Relaxed structures: ZnSe

In ZnSe, a fraction x of the Se atoms was replaced by Te. Every composition used one cell of 8 atoms with 4 of these sites, and the atoms and the lattice relaxed.

Zn4Te3Se (P-43m), relaxed in PBE (ABINIT):
{"group": "P-43m", "cell": {"a": 6.074}, "sites": [["Se", "1b", 0.5, 0.5, 0.5], ["Te", "3d", 0, 0, 0.5], ["Zn", "4e", 0.2589, 0.2589, 0.2589]]}
